Trigonal TiSHI from first principles

TiSHI was built from ZrSHCl (R3m) by replacing Zr by Ti, then replacing Cl by I.

HSE06+D3: hybrid DFT (VASP), gave the structure
r2SCAN+D3(BJ): meta-GGA DFT (VASP), relaxed for itself
RPA@r2SCAN: random-phase approximation (VASP), at the HSE06+D3 geometry

Computing times, on virtual CPUs of a shared Intel Xeon server
Method | k-points | One run
HSE06+D3 (VASP) | 4×4×4 | not given
r2SCAN+D3(BJ) (VASP) | 10×10×10 | not given
mBJ (VASP) | 10×10×10 | not given
TASK (VASP) | 10×10×10 | not given
DSH (our DFT code) | 6×6×6 | 2 min on 1 CPU
RPA@r2SCAN (VASP) | n/a | not given
HSE06+BSE (VASP) | 10×10×10 | not given
PBEsol+DMFT (w2dynamics) | 14×14×14 | not given
One run is the wall time to compute the 4-atom cell from scratch, at fixed geometry with those k-points, plus any analysis of its bands, orbitals and charges, which differs between methods. One run of DSH (our DFT code) leaves out the run for its permittivity. Semilocal runs correct the energies, forces and stresses of HSE06+D3 (VASP) for a coarse k-mesh, and a single run's time leaves them out. The time of a method with +BSE in its name includes its semilocal bands and screening, but not the run whose gap it borrows. The RPA's time for a cell covers about twenty starts of its program, on the primitive cell and several k-meshes, which count as one run. DMFT's k-points and times are for primitive cells, which can have fewer atoms, and one run covers its bands and all the iterations of its loop.

Spin-orbit coupling is left out of the properties listed below, though the crystal holds I. The formation energy's elemental references include the I2 molecule and the S8 molecule. The RPA's numerical error is about 5 meV per atom in a crystal with a clear gap and 15 in one without, or at times three times that, so it doesn't resolve smaller differences. Optical values are for the mean permittivity over polarisations, from direct transitions, broadened by 0.1 eV or more, and lack excitons, local fields and phonons. They have a k-mesh of their own (20×20×20), which can leave them a few per cent off. For HSE06+D3 they come from its own bands, often on a coarser mesh. The onset of absorption is not the band gap. In tests on known crystals, it was typically 23% too low in PBEsol and 8% too low in r2SCAN, but 9% too high with the hybrid HSE06. In tests on transparent crystals, the index at 589 nm was typically 11% too high in PBEsol and 6% too high in r2SCAN, and 3 or 4% off with the hybrid HSE06. HSE06+D3 (VASP): In tests on layered crystals, this functional mostly had a layer's own lattice within 1%, but put the layers 2 to 3% too far apart. The HSE06+D3 k-mesh is coarse, which can put its gap about 0.1 eV off.

The crystal is trigonal (R3m). Its primitive cell in extended XYZ format, in Å:
4
Lattice="1.7134 -2.9676 0 1.7134 2.9676 0 -1.7134 0.9892 6.7204" pbc="T T T"
H 0 1.978 6.695
S 1.713 -0.989 1.562
I 0 0 4.802
Ti 0 0 0.109

At 0 K, rVV10 in the program VASP finds no imaginary vibration at the zone centre.

Band gap (eV): HSE06+D3 gives 1.51, r2SCAN+D3(BJ) gives 0.93
Formation energy (eV/atom): r2SCAN+D3(BJ) gives −0.973, RPA@r2SCAN gives −0.875
Volume per atom (Å³): HSE06+D3 gives 17.09, r2SCAN+D3(BJ) gives 17.30
Onset of strong absorption (10 per μm), in eV: HSE06+D3 gives 2.14, r2SCAN+D3(BJ) gives 1.54
Reflectance at 589 nm (%): HSE06+D3 gives 35.8, r2SCAN+D3(BJ) gives 35.5
Refractive index at 589 nm: HSE06+D3 gives 3.95, r2SCAN+D3(BJ) gives 3.86

In HSE06+D3 the gap is indirect. Dynamical mean-field theory (PBEsol+DMFT in w2dynamics; U = 4.6 eV and J = 0.57 eV on Ti d; a static U of 3 eV on I p and 3 eV on S p) describes the paramagnet at 600 K. Such results depend on U and J, and a gap is typically 0.6 eV off. The paramagnet is an insulator, whose states are 24% Ti d just below the gap and 81% just above. It has a gap of about 0.8 eV and no large unscreened d moment. Excitons were added by the Bethe-Salpeter equation (HSE06+BSE, in VASP), on r2SCAN bands moved rigidly to the gap of HSE06+D3. In tests, such excitons' binding energies lay 10 to 90% above those of published calculations. The ions are held still. In a polar crystal their screening weakens the real binding, at times severalfold if it is well under 1 eV. HSE06's gap is often 1 to 3 eV too narrow in a wide-gap crystal, and about 1 eV in a thin film, which puts the excitons too low by as much, and an index up to 15% too high. In HSE06+BSE, the lowest direct exciton's binding energy is 0.19 eV, the lowest bright exciton's energy is 1.87 eV and the onset of strong absorption is 1.76 eV. The binding energy counts from the smallest direct gap, and that exciton is bright.